FeGaSn (Cmce)

The starting structure is that of RhSn2 (Cmce), with Rh replaced by Fe, and the Sn on one of its sites replaced by Ga.

Method
VASP relaxed the atoms and the lattice in PBE, with PBE PAW potentials (Fe_pv, Ga_d, Sn_d), a 520 eV cutoff, Gaussian smearing of 0.1 eV and 5×5×4 k-points along the computed cell's own vectors. The spins are collinear and spin–orbit coupling is left out, so no moment has an orbital part. An atom's moment is the part within a sphere round it, so the atoms' moments needn't add up to the cell's. In a test, such moments on V to Ni lay typically 0.2 to 0.4 μB from measured ordered moments. In a test, a search of spin orders like the one below ended with antiparallel spins for three in four known antiferromagnets, and with parallel ones for seven in eight ferromagnets.

Computing times, on virtual CPUs of a shared server
Method | k-points | Work | Runs | Total CPU time
PBE (VASP) | 5×5×4 | 1 cell of 12 atoms, relaxed | 7 | 4.2 h
A total includes any relaxation, mostly from another method's geometry, and further runs for band edges, spin states, other properties or references, whose cells and meshes can differ.

The PBE formation energy is against the pure elements, each relaxed by the same method, and has no fitted corrections. In a test on known compounds, such values lay typically 0.05 eV per atom from measured enthalpies, and over 0.18 in one case of ten.

Structure
The crystal is orthorhombic (Cmce). Its 12-atom cell in fractional coordinates:
a, b, c = 6.283, 6.283, 6.361 Å; α, β, γ = 90°, 90°, 60.64°
Fe 0.3833 0.3833 0.5
Fe 0.8833 0.8833 0
Fe 0.6167 0.6167 0.5
Fe 0.1167 0.1167 0
Ga 0.9835 0.5165 0.75
Ga 0.5165 0.9835 0.25
Ga 0.4835 0.0165 0.75
Ga 0.0165 0.4835 0.25
Sn 0.3418 0.6582 0.8407
Sn 0.6582 0.3418 0.1593
Sn 0.8418 0.1582 0.6593
Sn 0.1582 0.8418 0.3407

Spin moments in μB, in the same order of atoms:
PBE: 2.16 2.16 2.16 2.16 −0.04 −0.04 −0.04 −0.04 −0.04 −0.04 −0.04 −0.04

Results
Net spin moment of the 12-atom cell: PBE gives 8.45 μB
Formation energy: PBE gives 0.119 eV/atom
Volume: PBE gives 18.24 Å³ per atom

In PBE the state given has parallel spins, and no gap or one of under 0.1 eV. Its spins started with sizes of 3 μB on Fe. The crystal was first relaxed from a start with parallel spins, and two other patterns of signs were then tried at that geometry. The first state is the one given. The nearest other had antiparallel spins that cancel, and lay 17 meV per atom of Fe above it. An order that wasn't tried may lie lower. The relaxation kept the symmetry of the atoms and their starting spins. Any distortions of under 0.02 Å were then averaged out.

As the formation energy is positive, the crystal is unstable against its elements in this method.